Computed properties of Sr2Ir3Ag (R-3m)

Sr2Ir3Ag was built from Sr2Ir3Rh (R-3m) by replacing Rh by Ag.

How was it computed?
Structure relaxed by PBEsol in a DFT program. Relaxed separately: the machine-learned potential PET-OMat-S.

Computing times, on virtual CPUs of a shared AMD EPYC server
Method | k-points | One run
PBEsol | 9×9×9 | 36 s on 1 CPU
r2SCAN | 9×9×9 | 69 s on 1 CPU
HSE06 | 7×7×7 | 36 s on 6 CPUs
HISS | 7×7×7 | 49 s on 6 CPUs
PET-OMat-S | n/a | under 1 s on 1 CPU
One run is the wall time to compute the 6-atom cell from scratch, at fixed geometry with those k-points, plus any analysis of its bands, orbitals and charges, which differs between methods.

The plasma energy is the unscreened one, from the bands' slopes on the Fermi surface, which was sampled on a fine grid of its own, and not on the k-mesh. It is not the plasmon's energy, which is shifted by transitions between bands. Among metals that have been measured, Drude fits to optical data mostly come within 10% of such values for simple and noble metals. They are up to about 40% lower for transition metals and their compounds, and lower still for strongly correlated ones. The mean over directions is a root mean square, and can be far from the value in any one direction: here the values in the basal plane and along c differ by a factor of up to 2.3. Spin-orbit coupling can matter with Ir: in tests on metals with 5d elements, it lowered the plasma energy by 5% typically and 17% at most. The product ρλ of resistivity and mean free path follows from the Fermi surface alone, which was sampled on a fine grid of its own, and not on the k-mesh. It assumes one mean free path λ for all electrons, and gives neither ρ nor λ by itself. The smaller it is, the less resistivity a thin film's or wire's surfaces add. As a guide to real films it is rough: among metals that have been measured, fits to resistivity against thickness match it for some, and are larger for most, at times tenfold. The mean over directions is a harmonic one, and can be far from the value in any one direction: here the values in the basal plane and along c differ by a factor of up to 3.4. Spin-orbit coupling can matter with Ir: in tests on W and Pt, it raised ρλ by 10 to 25%.

What does the calculation predict?
Property | Method and value
Formation energy (eV/atom) | PBEsol gives −0.154, PET-OMat-S gives −0.185
Volume per atom (Å³) | PBEsol gives 19.29, PET-OMat-S gives 20.09
Drude plasma energy (mean over directions), in eV | PBEsol gives 3.42
Resistivity times mean free path, ρλ (mean over directions), in 10⁻¹⁶ Ω m² | PBEsol gives 13.7

It has no band gap in PBEsol, and the states at the Fermi level are mainly Ir d. It has none in HSE06 or HISS either.

What is known of its stability?
At 0 K, PBEsol finds no imaginary vibration in a supercell of 48 atoms, though r2SCAN in a DFT program finds an imaginary vibration in a supercell of 162 atoms, which may only come from too few k-points.

Where are the atoms?
Trigonal, R-3m (No. 166, hexagonal axes), with a = 5.400 Å, c = 13.749 Å
Sr 6c (0, 0, 0.3789)
Ag 3a (0, 0, 0)
Ir 9d (0, 1/2, 1/2)